Relaxed structures: RuAl2

The outermost plane of Al on both faces of a (10-10) film of RuAl2 was replaced by Mg, Si or Ge. The film has 18 atoms in its cell. They relaxed, at the in-plane lattice that an earlier step gave it.

A (10-10) film of RuAl2, about 15 Å thick ({211} on the underlying cubic axes), relaxed in PBEsol:
18
Lattice="2.8615 0 0 0 6.2316 0 0 0 27.0179" pbc="T T F"
Al 0 1.873 6.628
Ru 1.431 0.081 7.524
Al 0 4.323 7.923
Al 1.431 2.091 9.085
Ru 0 0.112 9.74
Al 1.431 4.415 10.552
Al 0 1.938 11.514
Ru 1.431 0.004 12.324
Al 0 4.285 13.038
Al 1.431 1.947 13.98
Ru 0 6.227 14.694
Al 1.431 4.294 15.504
Al 0 1.817 16.466
Ru 1.431 6.12 17.278
Al 0 4.14 17.933
Al 1.431 1.909 19.095
Ru 0 6.15 19.494
Al 1.431 4.358 20.389

A (10-10) film of RuAl2, about 15 Å thick ({211} on the underlying cubic axes), with Mg for the outermost Al, relaxed in PBEsol:
18
Lattice="2.8615 0 0 0 6.2316 0 0 0 26.7615" pbc="T T F"
Mg 0 1.767 6.144
Ru 1.431 6.171 7.4
Al 0 4.241 7.904
Al 1.431 2.005 8.859
Ru 0 0.059 9.611
Al 1.431 4.363 10.457
Al 0 1.908 11.336
Ru 1.431 6.215 12.185
Al 0 4.283 12.951
Al 1.431 1.949 13.81
Ru 0 0.017 14.576
Al 1.431 4.324 15.426
Al 0 1.869 16.304
Ru 1.431 6.173 17.151
Al 0 4.226 17.903
Al 1.431 1.99 18.858
Ru 0 0.061 19.361
Mg 1.431 4.464 20.617

A (10-10) film of RuAl2, about 15 Å thick ({211} on the underlying cubic axes), with Si for the outermost Al, relaxed in PBEsol:
18
Lattice="2.8615 0 0 0 6.2316 0 0 0 26.7615" pbc="T T F"
Si 0 2.127 6.767
Ru 1.431 0.342 7.339
Al 0 4.513 7.68
Al 1.431 2.142 9.062
Ru 0 0.124 9.613
Al 1.431 4.439 10.412
Al 0 1.953 11.422
Ru 1.431 0.016 12.181
Al 0 4.296 12.901
Al 1.431 1.936 13.861
Ru 0 6.216 14.581
Al 1.431 4.279 15.339
Al 0 1.793 16.35
Ru 1.431 6.107 17.149
Al 0 4.089 17.699
Al 1.431 1.719 19.082
Ru 0 5.889 19.423
Si 1.431 4.105 19.995

A (10-10) film of RuAl2, about 15 Å thick ({211} on the underlying cubic axes), with Ge for the outermost Al, relaxed in PBEsol:
18
Lattice="2.8615 0 0 0 6.2316 0 0 0 26.7615" pbc="T T F"
Ge 0 1.955 6.507
Ru 1.431 0.14 7.398
Al 0 4.339 7.672
Al 1.431 2.121 8.984
Ru 0 0.114 9.607
Al 1.431 4.419 10.419
Al 0 1.942 11.394
Ru 1.431 0.008 12.188
Al 0 4.29 12.911
Al 1.431 1.942 13.85
Ru 0 6.224 14.573
Al 1.431 4.29 15.367
Al 0 1.813 16.342
Ru 1.431 6.118 17.155
Al 0 4.111 17.778
Al 1.431 1.893 19.09
Ru 0 6.092 19.364
Ge 1.431 4.277 20.254
